Trigonal Sr3Cr2C8 from first principles

This crystal was built from Sr3Cr2O8 (R-3m) by replacing O by C.

How was it computed?
We optimised the atoms and lattice with plane-wave r2SCAN in VASP, keeping the symmetry. For comparison we relaxed it with PBEsol (VASP).

Computing times, on virtual CPUs of a shared Intel Xeon server
Method | k-points | One run
r2SCAN (VASP) | 7×7×7 | not given
PBEsol (VASP) | 7×7×7 | not given
HLE17 (VASP) | 7×7×7 | not given
PBEsol+DMFT (w2dynamics) | 8×8×8 | 12 min on 8 CPUs
One run is the wall time to compute the 13-atom cell from scratch, at fixed geometry with those k-points, plus any analysis of its bands, orbitals and charges, which differs between methods. DMFT's k-points and times are for primitive cells, which can have fewer atoms, and one run covers its bands and all the iterations of its loop.

An atom moved by 0.9 Å as the cell relaxed, so its bonds may not be those that it was built with. The cell's proportions changed by 58% as it relaxed. The properties listed below are for a state with no moment on Cr. The formation energy's elemental references include diamond-cubic C. The density of states is a broadened average over interpolated bands, and can be 20% or more from the value at the Fermi level itself. A review of the runs doubts the density of states, as the average over energy may be far from the value at the Fermi level itself, and can even change the other way.

Where are the atoms?
The crystal is trigonal (R-3m). Its primitive cell in extended XYZ format, in Å:
13
Lattice="0 -4.194 -2.4214 0 4.194 -2.4214 9.4601 1.398 2.4214" pbc="T T T"
C 0.684 -1.398 -2.421
C 8.776 2.796 0
C 2.839 0.861 0
C 6.621 0.537 -2.421
C 2.839 3.764 -1.676
C 6.621 -2.366 -0.745
C 2.839 -0.43 -0.745
C 6.621 1.828 -1.676
Cr 2.358 -1.398 -2.421
Cr 7.102 2.796 0
Sr 0 0 0
Sr 5.726 0 0
Sr 3.734 1.398 -2.421

What does the calculation predict?
Property | Method and value
Formation energy (eV/atom) | r2SCAN gives 0.499, PBEsol gives 0.562
Volume per atom (Å³) | r2SCAN gives 14.78, PBEsol gives 14.17
Density of states within 0.4 eV of E_F (states/eV per atom) | r2SCAN gives 0.56, PBEsol gives 0.53

It has no band gap in r2SCAN, and the states at the Fermi level are mainly Cr d and C p. Dynamical mean-field theory (PBEsol+DMFT in w2dynamics; U = 5.7 eV and J = 0.7 eV on Cr d) describes the paramagnet at 600 K. Such results depend on U and J. The paramagnet is a Fermi liquid. It has a mass enhancement of 1.3 and no large unscreened d moment.

What is known of its stability?
In r2SCAN it is unstable against its elements.